Relaxed structures: CsAuS

In CsAuS, every Cs atom was replaced by Na, K or Rb. Each began in the structure of CsAuS, and the atoms and the lattice relaxed within its symmetry.

CsAuS (Cmcm), relaxed in r2SCAN (our DFT code):
{"group": "Cmcm", "cell": {"a": 7.042, "b": 8.512, "c": 6.801}, "sites": [["Au", "4a", 0, 0, 0], ["Cs", "4c", 0, 0.3745, 0.75], ["S", "4c", 0, 0.1855, 0.25]]}

CsAuS (Cmcm), relaxed in PBEsol+D3(BJ) (VASP):
{"group": "Cmcm", "cell": {"a": 6.726, "b": 8.306, "c": 6.376}, "sites": [["Au", "4a", 0, 0, 0], ["Cs", "4c", 0, 0.3781, 0.75], ["S", "4c", 0, 0.2, 0.25]]}

NaAuS (Cmcm), relaxed in r2SCAN (our DFT code):
{"group": "Cmcm", "cell": {"a": 5.52, "b": 6.933, "c": 7.278}, "sites": [["Au", "4a", 0, 0, 0], ["Na", "4c", 0, 0.3784, 0.75], ["S", "4c", 0, 0.2059, 0.25]]}

NaAuS (Cmcm), relaxed in PBEsol (our DFT code):
{"group": "Cmcm", "cell": {"a": 5.506, "b": 6.998, "c": 7.087}, "sites": [["Au", "4a", 0, 0, 0], ["Na", "4c", 0, 0.3773, 0.75], ["S", "4c", 0, 0.2092, 0.25]]}

KAuS (Cmcm), relaxed in r2SCAN (our DFT code):
{"group": "Cmcm", "cell": {"a": 6.319, "b": 7.849, "c": 6.674}, "sites": [["Au", "4a", 0, 0, 0], ["K", "4c", 0, 0.3726, 0.75], ["S", "4c", 0, 0.2052, 0.25]]}

KAuS (Cmcm), relaxed in PBEsol+D3(BJ) (VASP):
{"group": "Cmcm", "cell": {"a": 6.08, "b": 7.785, "c": 6.155}, "sites": [["Au", "4a", 0, 0, 0], ["K", "4c", 0, 0.3731, 0.75], ["S", "4c", 0, 0.2202, 0.25]]}

RbAuS (Cmcm), relaxed in r2SCAN (our DFT code):
{"group": "Cmcm", "cell": {"a": 6.646, "b": 8.15, "c": 6.704}, "sites": [["Au", "4a", 0, 0, 0], ["Rb", "4c", 0, 0.3745, 0.75], ["S", "4c", 0, 0.1967, 0.25]]}

RbAuS (Cmcm), relaxed in PBEsol+D3(BJ) (VASP):
{"group": "Cmcm", "cell": {"a": 6.372, "b": 8.024, "c": 6.243}, "sites": [["Au", "4a", 0, 0, 0], ["Rb", "4c", 0, 0.3765, 0.75], ["S", "4c", 0, 0.2109, 0.25]]}

RbAuS (Cmcm), held on the lattice of CsAuS, relaxed in r2SCAN (our DFT code):
{"group": "Cmcm", "cell": {"a": 7.039, "b": 8.51, "c": 6.802}, "sites": [["Au", "4a", 0, 0, 0], ["Rb", "4c", 0, 0.3613, 0.75], ["S", "4c", 0, 0.1858, 0.25]]}

RbAuS (Cmcm), held on the lattice of CsAuS, relaxed in PBEsol (our DFT code):
{"group": "Cmcm", "cell": {"a": 6.942, "b": 8.444, "c": 6.663}, "sites": [["Au", "4a", 0, 0, 0], ["Rb", "4c", 0, 0.3601, 0.75], ["S", "4c", 0, 0.1888, 0.25]]}

RbAuS (Cmcm), held on the lattice of CsAuS, relaxed in PBEsol+D3(BJ) (VASP):
{"group": "Cmcm", "cell": {"a": 6.726, "b": 8.308, "c": 6.372}, "sites": [["Au", "4a", 0, 0, 0], ["Rb", "4c", 0, 0.3689, 0.75], ["S", "4c", 0, 0.2005, 0.25]]}
